Relaxed structures: TiGeSi

In TiGeSi, every Ti atom was replaced by V, Zr or Hf. Each began in the structure of TiGeSi, and the atoms and the lattice relaxed within its symmetry.

VGeSi (F222), held on the lattice of TiGeSi, relaxed in PBEsol (VASP):
{"group": "F222", "cell": {"a": 4.878, "b": 8.352, "c": 8.623}, "sites": [["Ge", "8i", 0.25, 0.0849, 0.25], ["Si", "8f", 0, 0.1653, 0], ["V", "4b", 0, 0, 0.5], ["V", "4d", 0.25, 0.25, 0.75]]}
